Relaxed structures: GaB5P6

One point defect at a time was put into GaB5P6: Ga-on-B antisite (site 2 of 5); B-on-P antisite (site 2 of 6); B-on-P antisite (site 3 of 6). The perfect cell has 24 atoms. Its lattice was held, and the atoms relaxed.

GaB5P6 (Cm), relaxed in r2SCAN:
{"group": "Cm", "cell": {"a": 17.273, "b": 3.281, "c": 5.484, "beta": 90.14}, "sites": [["B", "2a", 0.1144, 0, 0.0042], ["B", "2a", 0.2279, 0, 0.499], ["B", "2a", 0.2778, 0.5, 0.9983], ["B", "2a", 0.3835, 0.5, 0.4964], ["B", "2a", 0.4407, 0, 0.9999], ["Ga", "2a", 0.0541, 0.5, 0.5067], ["P", "2a", 0.0548, 0.5, 0.9147], ["P", "2a", 0.1259, 0, 0.3574], ["P", "2a", 0.2232, 0, 0.869], ["P", "2a", 0.2785, 0.5, 0.373], ["P", "2a", 0.3872, 0.5, 0.8681], ["P", "2a", 0.4316, 0, 0.3631]]}

GaB5P6 (Cm), relaxed in PBEsol:
{"group": "Cm", "cell": {"a": 17.216, "b": 3.264, "c": 5.458, "beta": 90.12}, "sites": [["B", "2a", 0.0593, 0.5, 0.0006], ["B", "2a", 0.1165, 0, 0.503], ["B", "2a", 0.2222, 0, 0.0014], ["B", "2a", 0.2717, 0.5, 0.5002], ["B", "2a", 0.3855, 0.5, 0.9969], ["Ga", "2a", 0.4463, 0, 0.4931], ["P", "2a", 0.0688, 0.5, 0.6375], ["P", "2a", 0.1129, 0, 0.1322], ["P", "2a", 0.2214, 0, 0.6272], ["P", "2a", 0.2767, 0.5, 0.1311], ["P", "2a", 0.3735, 0.5, 0.6434], ["P", "2a", 0.4453, 0, 0.0834]]}

A neutral Ga-on-B antisite (site 2 of 5) in GaB5P6 (Cm), 24-atom cell, relaxed in r2SCAN:
24
Lattice="0.0066 3.2813 5.4841 -0.0066 3.2813 -5.4841 -8.6366 -1.6406 -0.0104" pbc="T T T"
P -1.941 3.278 -4.749
Ga -4.775 1.647 -2.779
Ga -7.711 3.296 -2.798
B -1.945 3.306 -2.721
P -1.206 1.621 -1.978
P -3.718 3.407 -2.002
P -1.134 4.949 -1.986
P -6.726 1.622 -1.815
B -6.678 4.922 -0.126
B -3.81 -0.009 -0.012
B -1.031 1.638 0.005
B -3.807 3.295 -0.015
B -1.009 4.929 0.006
B -6.705 1.642 0.082
P -7.701 -0.028 0.472
P -7.694 3.31 0.481
P -4.802 4.924 0.504
P -4.761 1.643 0.704
P -1.936 3.289 0.733
B -4.646 1.642 2.738
Ga -7.752 3.241 2.699
B -1.986 3.264 2.762
P -6.431 1.635 3.445
P -3.738 3.161 3.483

A neutral Ga-on-B antisite (site 2 of 5) in GaB5P6 (Cm), 24-atom cell, relaxed in PBEsol:
24
Lattice="0.0056 3.2645 5.4579 -0.0056 3.2645 -5.4579 -8.6081 -1.6322 -0.0088" pbc="T T T"
P -1.933 3.262 -4.724
Ga -4.77 1.642 -2.767
Ga -7.691 3.277 -2.788
B -1.93 3.287 -2.713
P -1.211 1.611 -1.964
P -3.696 3.392 -1.989
P -1.14 4.927 -1.973
P -6.713 1.607 -1.789
B -6.656 4.899 -0.128
B -3.796 -0.005 -0.009
B -1.028 1.632 0.008
B -3.793 3.276 -0.012
B -1.007 4.904 0.008
B -6.678 1.637 0.104
P -7.678 -0.027 0.459
P -7.67 3.299 0.47
P -4.787 4.9 0.492
P -4.741 1.635 0.704
P -1.93 3.274 0.733
B -4.619 1.633 2.72
Ga -7.735 3.212 2.685
B -1.982 3.25 2.744
P -6.391 1.62 3.425
P -3.725 3.146 3.471

A neutral B-on-P antisite (site 2 of 6) in GaB5P6 (Cm), 24-atom cell, relaxed in r2SCAN (doubtful: the result may have an error that comes from the set-up or the analysis):
24
Lattice="0.0066 3.2813 5.4841 -0.0066 3.2813 -5.4841 -8.6366 -1.6406 -0.0104" pbc="T T T"
P -1.914 3.281 -4.762
Ga -7.732 3.287 -2.815
B -4.703 1.625 -2.747
B -1.891 3.175 -2.715
P -6.476 1.594 -1.959
P -3.781 3.252 -2.027
P -1.206 4.923 -1.998
B -1.357 1.639 -1.91
B -1.075 1.64 -0.152
B -3.803 -0.001 0.015
B -6.638 1.638 -0.023
B -3.81 3.281 0.012
B -6.639 4.926 -0.028
B -1.024 4.922 -0.034
P -7.714 0.001 0.425
P -7.697 3.282 0.476
P -4.749 1.64 0.718
P -1.91 3.281 0.72
P -4.759 4.921 0.712
B -4.662 1.654 2.737
Ga -8.031 3.281 2.743
B -1.882 3.385 2.77
P -6.439 1.69 3.523
P -3.75 3.308 3.452

A neutral B-on-P antisite (site 2 of 6) in GaB5P6 (Cm), 24-atom cell, relaxed in PBEsol (doubtful: the result may have an error that comes from the set-up or the analysis):
24
Lattice="0.0056 3.2645 5.4579 -0.0056 3.2645 -5.4579 -8.6081 -1.6322 -0.0088" pbc="T T T"
P -1.905 3.265 -4.736
Ga -7.709 3.27 -2.798
B -4.68 1.617 -2.738
B -1.886 3.156 -2.703
P -3.767 3.236 -2.017
P -1.215 4.897 -1.986
P -6.444 1.571 -1.948
B -1.369 1.631 -1.895
B -1.071 1.632 -0.144
B -3.788 -0.001 0.013
B -6.612 1.629 -0.016
B -3.795 3.265 0.011
B -6.614 4.903 -0.023
B -1.018 4.897 -0.031
P -7.694 0.001 0.415
P -7.668 3.266 0.466
P -4.73 1.631 0.715
P -1.901 3.263 0.72
P -4.74 4.897 0.708
B -4.638 1.645 2.723
Ga -8.042 3.263 2.731
B -1.874 3.37 2.755
P -3.733 3.291 3.436
P -6.407 1.696 3.507

A neutral B-on-P antisite (site 3 of 6) in GaB5P6 (Cm), 24-atom cell, relaxed in r2SCAN:
24
Lattice="0.0066 3.2813 5.4841 -0.0066 3.2813 -5.4841 -8.6366 -1.6406 -0.0104" pbc="T T T"
P -1.988 3.269 -4.765
B -4.707 1.64 -2.897
Ga -7.731 3.293 -2.807
B -2.027 3.281 -2.733
P -6.403 1.642 -1.975
P -1.212 1.639 -1.977
P -3.853 3.274 -2.028
P -1.208 4.923 -1.979
B -3.894 -0.103 0.032
B -6.632 1.641 -0.041
B -1.041 1.638 0.006
B -3.893 3.384 0.031
B -6.497 4.922 0.034
B -1.025 4.925 0.006
P -7.661 -0.017 0.44
P -7.655 3.298 0.442
P -4.765 1.64 0.708
P -1.977 3.293 0.719
B -4.773 4.923 0.737
B -4.7 1.639 2.71
Ga -7.727 3.269 2.68
B -2.023 3.28 2.75
P -3.847 3.289 3.455
P -6.405 1.641 3.583

A neutral B-on-P antisite (site 3 of 6) in GaB5P6 (Cm), 24-atom cell, relaxed in PBEsol:
24
Lattice="0.0056 3.2645 5.4579 -0.0056 3.2645 -5.4579 -8.6081 -1.6322 -0.0088" pbc="T T T"
P -1.985 3.253 -4.741
B -4.68 1.631 -2.891
Ga -7.715 3.279 -2.795
B -2.022 3.264 -2.721
P -6.367 1.634 -1.964
P -1.22 1.631 -1.961
P -3.843 3.256 -2.013
P -1.217 4.898 -1.964
B -3.888 -0.107 0.036
B -6.607 1.632 -0.036
B -1.037 1.629 0.013
B -3.887 3.372 0.036
B -6.466 4.897 0.047
B -1.02 4.901 0.012
P -7.635 -0.019 0.425
P -7.629 3.284 0.427
P -4.742 1.631 0.701
P -1.974 3.276 0.717
B -4.746 4.898 0.726
B -4.677 1.631 2.692
Ga -7.711 3.25 2.666
B -2.02 3.264 2.735
P -3.839 3.274 3.444
P -6.371 1.633 3.575
